Relaxed structures: FeNbS4

In FeNbS4, every Fe atom was replaced by Mn or Co. Each began in the structure of FeNbS4, and the atoms and the lattice relaxed within its symmetry.

FeNbS4 (P-6m2), spin-polarized, relaxed in PBE+D3(BJ) (VASP):
{"group": "P-6m2", "cell": {"a": 3.23, "c": 11.372}, "sites": [["Fe", "1e", "2/3", "1/3", 0], ["Nb", "1d", "1/3", "2/3", 0.5], ["S", "2h", "1/3", "2/3", 0.1152], ["S", "2i", "2/3", "1/3", 0.3602]]}
